Hf3ZrCl8 (R3m)

This crystal was modelled from ZrCl2 (R3m) by replacing 75% of the Zr by Hf in an ordered pattern.

The geometry is from HSE06+D3 (VASP, 450 eV cutoff) under symmetry constraints. Single-point runs followed with r2SCAN+rVV10 (VASP). Values from r2SCAN+D3(BJ) (our DFT code) and the machine-learned potential PET-OMat-S+D3(BJ) follow a separate relaxation.

Computing times, on virtual CPUs of a shared AMD EPYC server
Method | k-points | One run
HSE06+D3 (VASP) | 2×2×2 | not given
r2SCAN+D3(BJ) (our DFT code) | 5×5×5 | 83 s on 1 CPU
r2SCAN+rVV10 (VASP) | 5×5×5 | not given
PET-OMat-S+D3(BJ) | n/a | under 1 s on 1 CPU
One run is the wall time to compute the 12-atom cell from scratch, at fixed geometry with those k-points, plus any analysis of its bands, orbitals and charges, which differs between methods. Semilocal runs correct the energies, forces and stresses of HSE06+D3 (VASP) for a coarse k-mesh, and a single run's time leaves them out.

HSE06+D3 (VASP): In tests on layered crystals, this functional mostly had a layer's own lattice within 1%, but put the layers 2 to 3% too far apart. The HSE06+D3 k-mesh is coarse, which can put its gap about 0.1 eV off.

{"space_group": "R3m (No. 160, hexagonal axes)", "abc_angstrom": [6.646, 6.646, 19.854], "angles": [90, 90, 120], "sites": [["Cl", "9b", 0.0039, 0.502, 0.2475], ["Cl", "3a", 0, 0, 0.2483], ["Cl", "3a", 0, 0, 0.4185], ["Cl", "9b", 0.3372, 0.1686, 0.0861], ["Hf", "9b", 0.5009, 0.0018, 0.0001], ["Zr", "3a", 0, 0, 0.0001]]}

Hf has 6 Cl at 2.56 Å; Zr has 6 Cl at 2.58 Å.

Property | Method and value
Band gap (eV) | HSE06+D3 gives 1.45, r2SCAN+D3(BJ) gives 1.03, r2SCAN+rVV10 gives 1.04
Formation energy (eV/atom) | r2SCAN+D3(BJ) gives −1.900, PET-OMat-S+D3(BJ) gives −1.860
Volume per atom (Å³) | HSE06+D3 gives 21.10, r2SCAN+D3(BJ) gives 20.92, PET-OMat-S+D3(BJ) gives 20.73
Bulk modulus (GPa) | PET-OMat-S+D3(BJ) gives 35
Harmonic-mean electron mass (m_e) | r2SCAN+D3(BJ) gives 0.674, r2SCAN+rVV10 gives 0.661
Harmonic-mean hole mass (m_e) | r2SCAN+D3(BJ) gives 0.60, r2SCAN+rVV10 gives 0.59

In HSE06+D3 the gap is indirect.

At 0 K, HSE06+D3 finds no imaginary vibration at the zone centre.